Relaxed structures: Ca2SnS3

In Ca2SnS3, every Sn atom was replaced by Ge or Pb. Each began in the structure of Ca2SnS3, and the atoms and the lattice relaxed within its symmetry.

Ca2SnS3 (P-3m1), relaxed in PBEsol (VASP):
{"group": "P-3m1", "cell": {"a": 4.012, "c": 9.953}, "sites": [["Ca", "2d", "1/3", "2/3", 0.3373], ["S", "1b", 0, 0, 0.5], ["S", "2d", "1/3", "2/3", 0.8246], ["Sn", "1a", 0, 0, 0]]}

Ca2SnS3 (P-3m1), relaxed in MS1 (VASP):
{"group": "P-3m1", "cell": {"a": 4.084, "c": 10.097}, "sites": [["Ca", "2d", "1/3", "2/3", 0.3363], ["S", "1b", 0, 0, 0.5], ["S", "2d", "1/3", "2/3", 0.8255], ["Sn", "1a", 0, 0, 0]]}

Ca2SnS3 (P-3m1), relaxed in HSE06 (VASP):
{"group": "P-3m1", "cell": {"a": 4.06, "c": 10.049}, "sites": [["Ca", "2d", "1/3", "2/3", 0.3369], ["S", "1b", 0, 0, 0.5], ["S", "2d", "1/3", "2/3", 0.8253], ["Sn", "1a", 0, 0, 0]]}

Ca2GeS3 (P-3m1), relaxed in r2SCAN (VASP):
{"group": "P-3m1", "cell": {"a": 3.978, "c": 9.748}, "sites": [["Ca", "2d", "1/3", "2/3", 0.3296], ["Ge", "1a", 0, 0, 0], ["S", "1b", 0, 0, 0.5], ["S", "2d", "1/3", "2/3", 0.8409]]}

Ca2GeS3 (P-3m1), relaxed in MS1 (VASP):
{"group": "P-3m1", "cell": {"a": 4.009, "c": 9.75}, "sites": [["Ca", "2d", "1/3", "2/3", 0.3291], ["Ge", "1a", 0, 0, 0], ["S", "1b", 0, 0, 0.5], ["S", "2d", "1/3", "2/3", 0.8414]]}

Ca2GeS3 (P-3m1), relaxed in HSE06 (VASP):
{"group": "P-3m1", "cell": {"a": 3.976, "c": 9.752}, "sites": [["Ca", "2d", "1/3", "2/3", 0.3296], ["Ge", "1a", 0, 0, 0], ["S", "1b", 0, 0, 0.5], ["S", "2d", "1/3", "2/3", 0.8412]]}

Ca2PbS3 (P-3m1), relaxed in r2SCAN (VASP):
{"group": "P-3m1", "cell": {"a": 4.088, "c": 10.13}, "sites": [["Ca", "2d", "1/3", "2/3", 0.3389], ["Pb", "1a", 0, 0, 0], ["S", "1b", 0, 0, 0.5], ["S", "2d", "1/3", "2/3", 0.8198]]}

Ca2PbS3 (P-3m1), relaxed in MS1 (VASP):
{"group": "P-3m1", "cell": {"a": 4.112, "c": 10.157}, "sites": [["Ca", "2d", "1/3", "2/3", 0.3378], ["Pb", "1a", 0, 0, 0], ["S", "1b", 0, 0, 0.5], ["S", "2d", "1/3", "2/3", 0.8211]]}

Ca2PbS3 (P-3m1), relaxed in HSE06 (VASP):
{"group": "P-3m1", "cell": {"a": 4.087, "c": 10.121}, "sites": [["Ca", "2d", "1/3", "2/3", 0.3387], ["Pb", "1a", 0, 0, 0], ["S", "1b", 0, 0, 0.5], ["S", "2d", "1/3", "2/3", 0.8205]]}

Ca2GeS3 (P-3m1), held on the lattice of Ca2SnS3, relaxed in PBEsol (VASP):
{"group": "P-3m1", "cell": {"a": 4.012, "c": 9.953}, "sites": [["Ca", "2d", "1/3", "2/3", 0.3298], ["Ge", "1a", 0, 0, 0], ["S", "1b", 0, 0, 0.5], ["S", "2d", "1/3", "2/3", 0.841]]}

Ca2GeS3 (P-3m1), held on the lattice of Ca2SnS3, relaxed in r2SCAN (VASP):
{"group": "P-3m1", "cell": {"a": 4.06, "c": 10.054}, "sites": [["Ca", "2d", "1/3", "2/3", 0.3298], ["Ge", "1a", 0, 0, 0], ["S", "1b", 0, 0, 0.5], ["S", "2d", "1/3", "2/3", 0.8403]]}

Ca2GeS3 (P-3m1), held on the lattice of Ca2SnS3, relaxed in MS1 (VASP):
{"group": "P-3m1", "cell": {"a": 4.084, "c": 10.097}, "sites": [["Ca", "2d", "1/3", "2/3", 0.3294], ["Ge", "1a", 0, 0, 0], ["S", "1b", 0, 0, 0.5], ["S", "2d", "1/3", "2/3", 0.8407]]}

Ca2GeS3 (P-3m1), held on the lattice of Ca2SnS3, relaxed in HSE06 (VASP):
{"group": "P-3m1", "cell": {"a": 4.061, "c": 10.051}, "sites": [["Ca", "2d", "1/3", "2/3", 0.3297], ["Ge", "1a", 0, 0, 0], ["S", "1b", 0, 0, 0.5], ["S", "2d", "1/3", "2/3", 0.8408]]}
